Relaxed structures: GaSe

Sheets with different numbers of (0001) layers were taken from layered GaSe, stacked as in the bulk. Each sheet stands free in vacuum, and its atoms and in-plane lattice relaxed.

A sheet of GaSe (P63/mmc), 1 layer, relaxed in r2SCAN+D3(BJ) (VASP):
4
Lattice="3.7515 0 0 -1.8758 3.2489 0 0 0 17.8049" pbc="T T F"
Se 1.876 1.083 6.525
Ga 0 2.166 7.686
Ga 0 2.166 10.119
Se 1.876 1.083 11.28

A sheet of GaSe (P63/mmc), 2 layers, relaxed in r2SCAN+D3(BJ) (VASP):
8
Lattice="3.7522 0 0 -1.8761 3.2495 0 0 0 25.7768" pbc="T T F"
Se 1.876 1.083 6.482
Ga 0 2.166 7.642
Ga 0 2.166 10.074
Se 1.876 1.083 11.233
Se 0 2.166 14.544
Ga 1.876 1.083 15.702
Ga 1.876 1.083 18.135
Se 0 2.166 19.295

A sheet of GaSe (P63/mmc), 3 layers, relaxed in r2SCAN+D3(BJ) (VASP):
12
Lattice="3.7515 0 0 -1.8758 3.2489 0 0 0 33.7488" pbc="T T F"
Se 1.876 1.083 6.406
Ga 0 2.166 7.566
Ga 0 2.166 9.999
Se 1.876 1.083 11.159
Se 0 2.166 14.5
Ga 1.876 1.083 15.66
Ga 1.876 1.083 18.089
Se 0 2.166 19.248
Se 1.876 1.083 22.59
Ga 0 2.166 23.75
Ga 0 2.166 26.182
Se 1.876 1.083 27.343
